Relaxed structures: Ge2SbBiSe5

Sheets with different numbers of (0001) layers were taken from layered Ge2SbBiSe5, stacked as in the bulk. Each sheet stands free in vacuum, and its atoms and in-plane lattice relaxed.

Ge2SbBiSe5 (P3m1), relaxed in LDA (CP2K):
{"group": "P3m1", "cell": {"a": 3.988, "c": 15.704}, "sites": [["Bi", "1a", 0, 0, 0.322], ["Ge", "1b", "1/3", "2/3", 0.8977], ["Ge", "1c", "2/3", "1/3", 0.098], ["Sb", "1a", 0, 0, 0.6806], ["Se", "1a", 0, 0, 0.9982], ["Se", "1b", "1/3", "2/3", 0.1957], ["Se", "1b", "1/3", "2/3", 0.5815], ["Se", "1c", "2/3", "1/3", 0.426], ["Se", "1c", "2/3", "1/3", 0.8003]]}

A sheet of Ge2SbBiSe5 (P3m1), 1 layer, relaxed in rev-vdW-DF2 (Quantum ESPRESSO):
9
Lattice="4.0419 0 0 -2.021 3.5004 0 0 0 26.4993" pbc="T T F"
Se 2.021 1.167 6.485
Bi 0 0 8.112
Se 0 2.334 10.134
Ge 2.021 1.167 11.72
Se 0 0 13.337
Ge 0 2.334 14.964
Se 2.021 1.167 16.546
Sb 0 0 18.469
Se 0 2.334 20.02

A sheet of Ge2SbBiSe5 (P3m1), 1 layer, relaxed in LDA (CP2K):
9
Lattice="3.9734 0 0 -1.9867 3.4411 0 0 0 26.4993" pbc="T T F"
Se 1.987 1.147 6.61
Bi 0 0 8.227
Se 0 2.294 10.222
Ge 1.987 1.147 11.758
Se 0 0 13.338
Ge 0 2.294 14.926
Se 1.987 1.147 16.463
Sb 0 0 18.351
Se 0 2.294 19.892
